Computed properties of CdTiVO4 (Cm)

This crystal was built from MnTiVS4 (Cm) by replacing S by O, then replacing Mn by Cd.

How was it computed?
The geometry is from r2SCAN (VASP, 520 eV cutoff) under symmetry constraints. Values from PBEsol (VASP) and the machine-learned potential MACE-MPA-0 follow a separate relaxation.

Computing times, on virtual CPUs of a shared Intel Xeon server
Method | k-points | One run
r2SCAN (VASP) | 12×8×12 | not given
r2SCAN (GPAW) | 12×8×12 | 33 min on 8 CPUs
PBEsol (VASP) | 12×8×12 | not given
HSE06 (VASP) | 7×4×7 | not given
MACE-MPA-0 | n/a | under 1 s on 1 CPU
One run is the wall time to compute the 7-atom cell from scratch, at fixed geometry with those k-points, plus any analysis of its bands, orbitals and charges, which differs between methods.

r2SCAN tends to overstate a metal's moments. r2SCAN often misses the gap of magnetic compounds like this one. The density of states is a broadened average over interpolated bands, and can be 20% or more from the value at the Fermi level itself. The spins were started parallel, and another order may lie lower.

What does the calculation predict?
Property | r2SCAN | PBEsol | MACE-MPA-0
Formation energy (eV/atom) | −2.385 | n/a | n/a
Spin moment per atom (μB) | 0.43 | 0.31 | n/a
Volume per atom (Å³) | 11.14 | n/a | 11.63
Density of states at E_F (states/eV per atom) | 0.26 | 0.42 | n/a

It has no band gap in r2SCAN, and the states at the Fermi level are mainly V d and Ti d. PBEsol+DMFT in the program w2dynamics has no result, as it moved more charge than its fixed density allows.

What is known of its stability?
At 0 K, MACE-MPA-0 finds it unstable, with imaginary vibration at the zone centre (down to 59i cm⁻¹).

Where are the atoms?
The crystal is monoclinic (Cm). Its primitive cell in extended XYZ format, in Å:
7
Lattice="0 0 3.0406 0.1823 -5.6752 0 4.4251 2.9359 -1.5203" pbc="T T T"
O 3.604 0.386 1.52
O 1.217 -1.276 1.52
O 3.732 -1.66 0
O 1.623 -3.922 0
Ti 0.595 -3.151 1.52
V 2.269 -0.296 0
Cd 3.791 -3.167 1.52